In4GaAlSb6 (Cm)

The starting structure is that of InSb (F-43m), with 1/6 of the In replaced by Ga and 1/6 of the In replaced by Al in one ordered arrangement.

Method
We optimised the atoms and lattice with plane-wave PBEsol in VASP, keeping the symmetry. For comparison we relaxed it with the machine-learned potential PET-OMat-S+D3(BJ).

Computing times, on virtual CPUs of a shared server
Method | k-points | One run
PBEsol (VASP) | 6×3×6 | 3.5 min on 4 CPUs
PET-OMat-S+D3(BJ) | n/a | under 1 s on 1 CPU
One run is the wall time to compute the 12-atom cell from scratch, at fixed geometry with those k-points, plus any analysis of its bands, orbitals and charges, which differs between methods.

Structure
Monoclinic, Cm (No. 8), with a = 19.662 Å, b = 4.525 Å, c = 9.063 Å, β = 103.4°
Al 2a (0.3341, 0, 0.171)
Ga 2a (0.9992, 0, 0.496)
In 2a (0.9971, 0, 0.004), 2a (0.3359, 0, 0.664), 2a (0.6669, 0, 0.831), 2a (0.6659, 0, 0.335)
Sb 2a (0.2552, 0, 0.884), 2a (0.5769, 0, 0.537), 2a (0.9216, 0, 0.700), 2a (0.9127, 0, 0.218), 2a (0.2519, 0, 0.369), 2a (0.5825, 0, 0.042)

Al has 4 Sb at 2.68 to 2.72 Å; In has 4 Sb at 2.78 to 2.84 Å; Ga has 4 Sb at 2.66 to 2.71 Å.

Properties
Property | Method and value
Formation energy (eV/atom) | PBEsol gives −0.074, PET-OMat-S+D3(BJ) gives −0.032
Volume per atom (Å³) | PBEsol gives 32.69, PET-OMat-S+D3(BJ) gives 32.94
Bulk modulus (GPa) | PET-OMat-S+D3(BJ) gives 45

It has no band gap in PBEsol.

Stability
At 0 K, PET-OMat-S+D3(BJ) finds no imaginary vibration in a supercell of 24 atoms.